Relaxed structures: IrAg2Zn5

In IrAg2Zn5, one Ir atom in 4 was replaced by Fe or Pt. All runs used one cell of 32 atoms, in which the atoms and the lattice relaxed.

IrAg2Zn5 (C2/m), relaxed in r2SCAN:
{"group": "C2/m", "cell": {"a": 5.587, "b": 5.594, "c": 7.955, "beta": 110.55}, "sites": [["Ag", "4i", 0.2458, 0, 0.4913], ["Ir", "2a", 0, 0, 0], ["Zn", "2b", 0, 0.5, 0], ["Zn", "8j", 0.1319, 0.25, 0.764]]}

IrAg2Zn5 (C2/m), relaxed in PBEsol:
{"group": "C2/m", "cell": {"a": 5.554, "b": 5.561, "c": 7.906, "beta": 110.56}, "sites": [["Ag", "4i", 0.2455, 0, 0.4907], ["Ir", "2a", 0, 0, 0], ["Zn", "2b", 0, 0.5, 0], ["Zn", "8j", 0.1311, 0.25, 0.7622]]}

IrAg2Zn5 (C2/m), relaxed in HSE06:
{"group": "C2/m", "cell": {"a": 5.633, "b": 5.641, "c": 8.028, "beta": 110.52}, "sites": [["Ag", "4i", 0.2451, 0, 0.4899], ["Ir", "2a", 0, 0, 0], ["Zn", "2b", 0, 0.5, 0], ["Zn", "8j", 0.1325, 0.25, 0.765]]}

Fe substituting for Ir in IrAg2Zn5 (C2/m), 1 in 4, spin-polarized, relaxed in r2SCAN:
{"group": "C2/m", "cell": {"a": 11.169, "b": 11.174, "c": 7.952, "beta": 110.53}, "sites": [["Ag", "4i", 0.1216, 0, 0.4866], ["Ag", "4i", 0.1231, 0.5, 0.4925], ["Ag", "8j", 0.1273, 0.25, 0.5095], ["Fe", "2a", 0, 0, 0], ["Ir", "2b", 0, 0.5, 0], ["Ir", "4e", 0.25, 0.25, 0], ["Zn", "4g", 0, 0.253, 0], ["Zn", "4i", 0.2471, 0.5, 0.9995], ["Zn", "8j", 0.0656, 0.3749, 0.7629], ["Zn", "8j", 0.0662, 0.1235, 0.7658], ["Zn", "8j", 0.1825, 0.1245, 0.2342], ["Zn", "8j", 0.1849, 0.3757, 0.2373]]}

Fe substituting for Ir in IrAg2Zn5 (C2/m), 1 in 4, spin-polarized, relaxed in PBEsol:
{"group": "C2/m", "cell": {"a": 11.098, "b": 11.1, "c": 7.893, "beta": 110.6}, "sites": [["Ag", "4i", 0.1219, 0, 0.4883], ["Ag", "4i", 0.123, 0.5, 0.4917], ["Ag", "8j", 0.1283, 0.2499, 0.513], ["Fe", "2a", 0, 0, 0], ["Ir", "2b", 0, 0.5, 0], ["Ir", "4e", 0.25, 0.25, 0], ["Zn", "4g", 0, 0.2515, 0], ["Zn", "4i", 0.2485, 0.5, 0.9998], ["Zn", "8j", 0.0646, 0.1226, 0.7667], ["Zn", "8j", 0.0651, 0.3747, 0.7614], ["Zn", "8j", 0.1808, 0.123, 0.233], ["Zn", "8j", 0.185, 0.3752, 0.2388]]}

Fe substituting for Ir in IrAg2Zn5 (C2/m), 1 in 4, spin-polarized, relaxed in HSE06:
{"group": "C2/m", "cell": {"a": 11.334, "b": 11.331, "c": 7.976, "beta": 110.72}, "sites": [["Ag", "4i", 0.12, 0, 0.481], ["Ag", "4i", 0.1229, 0.5, 0.4913], ["Ag", "8j", 0.1271, 0.2497, 0.509], ["Fe", "2a", 0, 0, 0], ["Ir", "2b", 0, 0.5, 0], ["Ir", "4e", 0.25, 0.25, 0], ["Zn", "4g", 0, 0.2567, 0], ["Zn", "4i", 0.2436, 0.5, 0.9993], ["Zn", "8j", 0.0657, 0.3751, 0.7631], ["Zn", "8j", 0.068, 0.1244, 0.7664], ["Zn", "8j", 0.1843, 0.1262, 0.2344], ["Zn", "8j", 0.185, 0.3761, 0.2371]]}

Pt substituting for Ir in IrAg2Zn5 (C2/m), 1 in 4, relaxed in r2SCAN:
{"group": "C2/m", "cell": {"a": 11.223, "b": 11.24, "c": 7.923, "beta": 110.77}, "sites": [["Ag", "4i", 0.1222, 0, 0.4894], ["Ag", "4i", 0.1229, 0.5, 0.4915], ["Ag", "8j", 0.1263, 0.25, 0.5051], ["Ir", "2b", 0, 0.5, 0], ["Ir", "4e", 0.25, 0.25, 0], ["Pt", "2a", 0, 0, 0], ["Zn", "4g", 0, 0.2534, 0], ["Zn", "4i", 0.2469, 0.5, 0.9994], ["Zn", "8j", 0.0659, 0.3751, 0.7629], ["Zn", "8j", 0.0675, 0.1256, 0.7633], ["Zn", "8j", 0.1848, 0.3756, 0.2367], ["Zn", "8j", 0.1854, 0.126, 0.237]]}

Pt substituting for Ir in IrAg2Zn5 (C2/m), 1 in 4, relaxed in PBEsol:
{"group": "C2/m", "cell": {"a": 11.157, "b": 11.174, "c": 7.872, "beta": 110.78}, "sites": [["Ag", "4i", 0.1221, 0, 0.4889], ["Ag", "4i", 0.1227, 0.5, 0.4907], ["Ag", "8j", 0.1266, 0.25, 0.5061], ["Ir", "2b", 0, 0.5, 0], ["Ir", "4e", 0.25, 0.25, 0], ["Pt", "2a", 0, 0, 0], ["Zn", "4g", 0, 0.2531, 0], ["Zn", "4i", 0.2472, 0.5, 0.9995], ["Zn", "8j", 0.0655, 0.375, 0.7612], ["Zn", "8j", 0.0669, 0.1256, 0.7615], ["Zn", "8j", 0.1852, 0.3755, 0.2384], ["Zn", "8j", 0.1858, 0.1259, 0.2387]]}

Pt substituting for Ir in IrAg2Zn5 (C2/m), 1 in 4, relaxed in HSE06:
{"group": "C2/m", "cell": {"a": 11.328, "b": 11.345, "c": 7.984, "beta": 110.8}, "sites": [["Ag", "4i", 0.1215, 0, 0.4869], ["Ag", "4i", 0.1226, 0.5, 0.4901], ["Ag", "8j", 0.1267, 0.2499, 0.5067], ["Ir", "2b", 0, 0.5, 0], ["Ir", "4e", 0.25, 0.25, 0], ["Pt", "2a", 0, 0, 0], ["Zn", "4g", 0, 0.2542, 0], ["Zn", "4i", 0.2462, 0.5, 0.9994], ["Zn", "8j", 0.0661, 0.3751, 0.7637], ["Zn", "8j", 0.0681, 0.1258, 0.7645], ["Zn", "8j", 0.1846, 0.3757, 0.2359], ["Zn", "8j", 0.1853, 0.1263, 0.2357]]}
